Relaxed structures: URhGa

One point defect at a time was put into URhGa: Rh vacancy (next to 3 Ga and 6 U); U-on-Rh antisite (next to 6 Ga and 3 U); U interstitial. The perfect cell has 27 atoms. In each cell the atoms and the lattice relaxed.

URhGa (P-62m), spin-polarized, relaxed in PBEsol:
{"group": "P-62m", "cell": {"a": 6.731, "c": 4.073}, "sites": [["Ga", "3g", 0, 0.2377, 0.5], ["Rh", "1a", 0, 0, 0], ["Rh", "2d", "1/3", "2/3", 0.5], ["U", "3f", 0, 0.5753, 0]]}

A neutral Rh vacancy (next to 3 Ga and 6 U) in URhGa (P-62m), 27-atom cell, spin-polarized, relaxed in PBEsol:
26
Lattice="6.4459 -0.0014 4.159 -3.2393 5.7225 4.1833 -3.2268 -5.7035 4.167" pbc="T T T"
Rh 0.019 -0.067 2.079
Ga -0.805 1.348 4.048
Rh 3.222 -1.893 4.176
Ga -0.73 -1.499 4.197
Rh -0.033 3.807 4.218
Ga 1.463 -0.043 4.266
Rh 3.215 1.938 4.84
U -3.016 0.056 6.131
U -4.82 -2.189 6.236
U 3.729 -0.299 6.205
Rh -0.351 0.059 6.247
U -4.454 2.238 6.23
U -1.989 3.192 6.2
U 0.395 -5.225 6.342
U -1.456 -3.411 6.343
U 1.041 -2.739 6.31
U 1.027 2.56 6.283
Rh 3.185 1.888 7.736
Ga 1.43 -0.004 8.119
Rh 3.223 -1.887 8.18
Ga 2.483 4.382 8.212
Ga 2.554 -4.312 8.378
Ga -0.832 -1.281 8.443
Ga -4.83 0.098 8.431
Ga -0.919 1.423 8.397
Rh 0.148 0.167 10.413

A neutral U interstitial in URhGa (P-62m), 27-atom cell, spin-polarized, relaxed in PBEsol:
28
Lattice="6.7682 -0.1207 3.9934 -3.6174 5.9361 4.2174 -3.4141 -5.8228 4.2257" pbc="T T T"
Rh -0.151 -0.012 2.07
Ga -0.891 -1.532 4.141
Ga 1.479 -0.023 4.078
Ga -0.991 1.353 4.159
Rh -3.518 -1.871 4.382
Rh -0.324 3.958 4.453
Rh 3.259 1.795 4.808
U 2.654 -2.526 5.638
U -2.357 3.405 6.111
U 0.578 -5.38 6.18
U 3.824 -0.32 6.159
Rh -0.189 -0.228 6.207
U -3.12 -0.089 6.295
U 1.105 2.316 6.254
U -2.056 -3.281 6.374
U -5.363 -2.203 6.511
U 0.422 -2.9 6.747
Rh -0.145 4.341 7.556
Rh 3.196 1.885 7.964
Ga -0.964 1.228 8.095
Rh -3.42 2.019 8.108
Ga 2.38 4.497 8.089
Ga 1.433 -0.141 8.216
Ga 2.528 -4.444 8.304
Ga -5.379 0.25 8.495
Ga -1.195 -1.378 8.61
U 1.378 2.434 10.14
Rh -0.11 0.155 10.373
